Orthorhombic Eu2Pd5AlSi4 from first principles

The starting structure is that of Eu2Ag5Al5 (Pmmm), with Ag replaced by Pd, and the Al on one of its sites replaced by Si.

Method
VASP relaxed the atoms and the lattice in PBE+U, with PBE PAW potentials (Al, Si, Pd, Eu), a 520 eV cutoff, Gaussian smearing of 0.1 eV, U = 6 eV on Eu f and 7×5×3 k-points along the computed cell's own vectors. The spins are collinear and spin–orbit coupling is left out, so no moment has an orbital part. An atom's moment is the part within a sphere round it, so the atoms' moments needn't add up to the cell's. In a test, a search of spin orders like the one below ended with antiparallel spins for three in four known antiferromagnets, and with parallel ones for seven in eight ferromagnets.

Computing times, on virtual CPUs of a shared Intel Xeon server
Method | k-points | Work | Runs | Total CPU time
PBE+U (VASP) | 7×5×3 | 1 cell of 12 atoms, relaxed | 7 | 29 h
A total includes any relaxation, mostly from another method's geometry, and further runs for band edges, spin states, other properties or references, whose cells and meshes can differ.

The PBE+U formation energy is against the pure elements, each relaxed by the same method, and has no fitted corrections. In a test on known compounds, such values lay typically 0.05 eV per atom from measured enthalpies, and over 0.18 in one case of ten. It doesn't show whether the crystal is stable against other compounds.

Results
Property | Method and value
Net spin moment of the 12-atom cell | PBE+U gives 14.10 μB
Formation energy | PBE+U gives −0.650 eV/atom
Volume | PBE+U gives 17.71 Å³ per atom

In PBE+U the state given has parallel spins, and no gap or one of under 0.1 eV. Its spins started with sizes of 7 μB on Eu. The crystal was first relaxed from a start with parallel spins, and two other patterns of signs were then tried at that geometry. The first state is the one given. The nearest other had antiparallel spins that cancel, and lay within 1 meV per atom of Eu of it, above or below. So small a difference leaves the true order open. The relaxation kept the symmetry of the atoms and their starting spins. Any distortions of under 0.02 Å were then averaged out.

Structure
The crystal is orthorhombic, Pmmm (No. 47), with a = 4.153 Å, b = 5.274 Å, c = 9.705 Å. These and the sites are of the conventional cell, and the computed one has 12 atoms.

Element | Site | Position | Spin moment in PBE+U (μB)
Al | 1b | 1/2, 0, 0 | 0.00
Si | 4v | 1/2, 0.2380, 0.2724 | −0.01
Pd | 2r | 0, 1/2, 0.3012 | 0.00
Pd | 2q | 0, 0, 0.1628 | 0.00
Pd | 1h | 1/2, 1/2, 1/2 | 0.00
Eu | 1e | 0, 1/2, 0 | 6.72
Eu | 1c | 0, 0, 1/2 | 6.68